Crystal record: MgCd3Se2Te2 (Cm)

This crystal was built from MgCd3S2Te2 (Cm; itself made from CdTe by substitution) by replacing S by Se.

Method
VASP relaxed the cell in r2SCAN, with PBE PAW potentials (Mg, Se, Cd, Te), a 450 eV cutoff, Gaussian smearing of 0.02 eV. That geometry also served for the hybrid HSE06 (VASP). A copy was also relaxed with PBEsol (VASP).

Computing times, on virtual CPUs of a shared AMD EPYC server
Method | k-points | One run
r2SCAN (VASP) | 7×7×4 | 3.3 min on 6 CPUs
PBEsol (VASP) | 7×7×4 | 5.5 min on 1 CPU
B3PW91 (VASP) | 4×4×2 | 3.9 min on 16 CPUs
HSE06 (VASP) | 4×4×2 | 4.3 min on 16 CPUs
One run is the wall time to compute the 8-atom cell from scratch, at fixed geometry with those k-points, plus any analysis of its bands, orbitals and charges, which differs between methods.

Spin-orbit coupling is left out of the properties listed below, though the crystal holds Te.

Structure
The crystal is monoclinic (Cm). Its primitive cell in JSON:
{"lattice_angstrom": [[7.3812, -2.2341, -0.0315], [7.3812, 2.2341, -0.0315], [-1.3747, 0.0, 7.589]], "species": ["Mg", "Se", "Se", "Cd", "Cd", "Cd", "Te", "Te"], "fractional": [[0.5046, 0.5046, 0.4826], [0.6816, 0.6816, 0.5558], [0.9443, 0.9443, 0.3287], [0.9939, 0.9939, 0.0125], [0.76, 0.76, 0.2693], [0.2409, 0.2409, 0.7338], [0.4353, 0.4353, 0.799], [0.1893, 0.1893, 0.0684]]}

Properties
Property | r2SCAN | HSE06 | PBEsol
Band gap (eV) | 1.33 | 1.70 | 0.79
Formation energy (eV/atom) | −0.809 | n/a | −0.608
Volume per atom (Å³) | 31.26 | n/a | 30.60
Bulk modulus (GPa) | 45 | n/a | 45
Harmonic-mean electron mass (m_e) | 0.123 | n/a | 0.084
Harmonic-mean hole mass (m_e) | 0.29 | n/a | 0.20

In r2SCAN the gap is direct; the valence edge is mainly Te p; the conduction edge is mainly Cd s, Te s and Se s.

Stability
At 0 K, PBEsol finds no imaginary vibration at the zone centre.